Relaxed structures: Ba4ZrTaRu2O12

Biaxial strain was applied to Ba4ZrTaRu2O12 in the (0001) plane. Positive strain is tensile. Indices refer to the conventional cell of the ordered crystal (R-3m). The atoms and the rest of the lattice relaxed, so that the only stress is the imposed one.

Ba4ZrTaRu2O12 (R-3m), -1% biaxial strain in the (0001) plane, spin-polarized, relaxed in r2SCAN:
{"group": "R-3m", "cell": {"a": 5.822, "c": 28.887}, "sites": [["Ba", "6c", 0, 0, 0.1266], ["Ba", "6c", 0, 0, 0.2854], ["O", "18h", 0.0047, 0.5024, 0.2921], ["O", "18h", 0.0164, 0.5082, 0.1246], ["Ru", "6c", 0, 0, 0.4113], ["Ta", "3b", 0, 0, 0.5], ["Zr", "3a", 0, 0, 0]]}

Ba4ZrTaRu2O12 (R-3m), -1% biaxial strain in the (0001) plane, spin-polarized, relaxed in PBEsol:
{"group": "R-3m", "cell": {"a": 5.764, "c": 28.818}, "sites": [["Ba", "6c", 0, 0, 0.1261], ["Ba", "6c", 0, 0, 0.2852], ["O", "18h", 0.0054, 0.5027, 0.2921], ["O", "18h", 0.0138, 0.5069, 0.1243], ["Ru", "6c", 0, 0, 0.4114], ["Ta", "3b", 0, 0, 0.5], ["Zr", "3a", 0, 0, 0]]}

Ba4ZrTaRu2O12 (R-3m), -0.5% biaxial strain in the (0001) plane, spin-polarized, relaxed in r2SCAN:
{"group": "R-3m", "cell": {"a": 5.851, "c": 28.782}, "sites": [["Ba", "6c", 0, 0, 0.1269], ["Ba", "6c", 0, 0, 0.2854], ["O", "18h", 0.0046, 0.5023, 0.2921], ["O", "18h", 0.0173, 0.5087, 0.1245], ["Ru", "6c", 0, 0, 0.4111], ["Ta", "3b", 0, 0, 0.5], ["Zr", "3a", 0, 0, 0]]}

Ba4ZrTaRu2O12 (R-3m), -0.5% biaxial strain in the (0001) plane, spin-polarized, relaxed in PBEsol:
{"group": "R-3m", "cell": {"a": 5.793, "c": 28.699}, "sites": [["Ba", "6c", 0, 0, 0.1264], ["Ba", "6c", 0, 0, 0.2853], ["O", "18h", 0.0054, 0.5027, 0.2921], ["O", "18h", 0.0146, 0.5073, 0.1242], ["Ru", "6c", 0, 0, 0.4112], ["Ta", "3b", 0, 0, 0.5], ["Zr", "3a", 0, 0, 0]]}

Ba4ZrTaRu2O12 (R-3m), +0.5% biaxial strain in the (0001) plane, spin-polarized, relaxed in r2SCAN:
{"group": "R-3m", "cell": {"a": 5.91, "c": 28.578}, "sites": [["Ba", "6c", 0, 0, 0.1274], ["Ba", "6c", 0, 0, 0.2855], ["O", "18h", 0.0043, 0.5021, 0.2922], ["O", "18h", 0.0193, 0.5097, 0.1243], ["Ru", "6c", 0, 0, 0.4106], ["Ta", "3b", 0, 0, 0.5], ["Zr", "3a", 0, 0, 0]]}

Ba4ZrTaRu2O12 (R-3m), +0.5% biaxial strain in the (0001) plane, spin-polarized, relaxed in PBEsol:
{"group": "R-3m", "cell": {"a": 5.851, "c": 28.476}, "sites": [["Ba", "6c", 0, 0, 0.127], ["Ba", "6c", 0, 0, 0.2854], ["O", "18h", 0.0051, 0.5026, 0.2922], ["O", "18h", 0.0165, 0.5083, 0.124], ["Ru", "6c", 0, 0, 0.4107], ["Ta", "3b", 0, 0, 0.5], ["Zr", "3a", 0, 0, 0]]}

Ba4ZrTaRu2O12 (R-3m), +1% biaxial strain in the (0001) plane, spin-polarized, relaxed in r2SCAN:
{"group": "R-3m", "cell": {"a": 5.939, "c": 28.481}, "sites": [["Ba", "6c", 0, 0, 0.1276], ["Ba", "6c", 0, 0, 0.2856], ["O", "18h", 0.0041, 0.502, 0.2922], ["O", "18h", 0.0204, 0.5102, 0.1242], ["Ru", "6c", 0, 0, 0.4104], ["Ta", "3b", 0, 0, 0.5], ["Zr", "3a", 0, 0, 0]]}

Ba4ZrTaRu2O12 (R-3m), +1% biaxial strain in the (0001) plane, spin-polarized, relaxed in PBEsol:
{"group": "R-3m", "cell": {"a": 5.88, "c": 28.368}, "sites": [["Ba", "6c", 0, 0, 0.1273], ["Ba", "6c", 0, 0, 0.2854], ["O", "18h", 0.005, 0.5025, 0.2923], ["O", "18h", 0.0175, 0.5087, 0.1239], ["Ru", "6c", 0, 0, 0.4105], ["Ta", "3b", 0, 0, 0.5], ["Zr", "3a", 0, 0, 0]]}

Ba4ZrTaRu2O12 (R-3m), +1% biaxial strain in the (0001) plane, other dimensions held, spin-polarized, relaxed in r2SCAN:
{"group": "R-3m", "cell": {"a": 5.939, "c": 28.681}, "sites": [["Ba", "6c", 0, 0, 0.1272], ["Ba", "6c", 0, 0, 0.2855], ["O", "18h", 0.0041, 0.502, 0.2922], ["O", "18h", 0.0212, 0.5106, 0.1243], ["Ru", "6c", 0, 0, 0.4105], ["Ta", "3b", 0, 0, 0.5], ["Zr", "3a", 0, 0, 0]]}

Ba4ZrTaRu2O12 (R-3m), +1% biaxial strain in the (0001) plane, other dimensions held, spin-polarized, relaxed in PBEsol:
{"group": "R-3m", "cell": {"a": 5.88, "c": 28.586}, "sites": [["Ba", "6c", 0, 0, 0.1268], ["Ba", "6c", 0, 0, 0.2854], ["O", "18h", 0.005, 0.5025, 0.2923], ["O", "18h", 0.0185, 0.5092, 0.124], ["Ru", "6c", 0, 0, 0.4106], ["Ta", "3b", 0, 0, 0.5], ["Zr", "3a", 0, 0, 0]]}
